Trigonal Li2TbFe9 from first principles

The starting structure is that of Mg2CeNi9 (R-3m), with Ce replaced by Tb, Ni replaced by Fe, and Mg replaced by Li.

Method
VASP relaxed the atoms and the lattice in PBE, with PBE PAW potentials (Li_sv, Fe_pv, Tb_3), a 520 eV cutoff, Gaussian smearing of 0.1 eV and 6×6×6 k-points along the computed cell's own vectors. The spins are collinear and spin–orbit coupling is left out, so no moment has an orbital part. An atom's moment is the part within a sphere round it, so the atoms' moments needn't add up to the cell's. In a test, such moments on V to Ni lay typically 0.2 to 0.4 μB from measured ordered moments. In a test, a search of spin orders like the one below ended with antiparallel spins for three in four known antiferromagnets, and with parallel ones for seven in eight ferromagnets.

Computing times, on virtual CPUs of a shared server
Method | k-points | Work | Runs | Total CPU time
PBE (VASP) | 6×6×6 | 1 cell of 12 atoms, relaxed | 7 | 34 h
A total includes any relaxation, mostly from another method's geometry, and further runs for band edges, spin states, other properties or references, whose cells and meshes can differ.

The 4f electrons of Tb are frozen in the core, as in Tb³⁺, so no computed moment includes theirs. By Hund's rules the free ion has 9 μB, from spin and orbit together, and a crystal's field can lower that. The PBE formation energy is against the pure elements, each relaxed by the same method, and has no fitted corrections. In a test on known compounds, such values lay typically 0.05 eV per atom from measured enthalpies, and over 0.18 in one case of ten.

Results
Property | Method and value
Net spin moment of the 12-atom cell, without the 4f electrons of Tb | PBE gives 17.63 μB
Formation energy | PBE gives 0.137 eV/atom
Volume | PBE gives 13.56 Å³ per atom

In PBE the state given has parallel spins, and no gap or one of under 0.1 eV. Its spins started with sizes of 3 μB on Fe. The crystal was first relaxed from a start with parallel spins, and two other patterns of signs were then tried at that geometry. The first state is the one given. The nearest other had antiparallel spins that cancel, and lay 13 meV per atom of Fe above it. An order that wasn't tried may lie lower. The relaxation kept the symmetry of the atoms and their starting spins. Any distortions of under 0.02 Å were then averaged out.

As the formation energy is positive, the crystal is unstable against its elements in this method.

Structure
The crystal is trigonal (R-3m). Its 12-atom cell in JSON:
{"lattice_angstrom": [[-4.8985, 0.0, 0.0], [2.4492, -4.2422, 0.0], [2.4492, 1.4141, 7.8312]], "species": ["Li", "Li", "Fe", "Fe", "Fe", "Fe", "Fe", "Fe", "Fe", "Fe", "Fe", "Tb"], "fractional": [[0.7099, 0.855, 0.5649], [0.2901, 0.145, 0.4351], [0.1753, 0.5877, 0.2589], [0.6713, 0.0836, 0.2589], [0.6713, 0.5877, 0.2589], [0.8247, 0.4123, 0.7411], [0.3287, 0.9164, 0.7411], [0.6662, 0.3331, 0.9993], [0.3287, 0.4123, 0.7411], [0.0, 0.5, 0.5], [0.3338, 0.6669, 0.0007], [0.0, 0.0, 0.0]]}

Spin moments in μB, without the 4f electrons of Tb, in the same order of atoms:
PBE: −0.02 −0.02 2.03 2.03 2.03 2.03 2.03 2.30 2.03 1.62 2.30 −0.34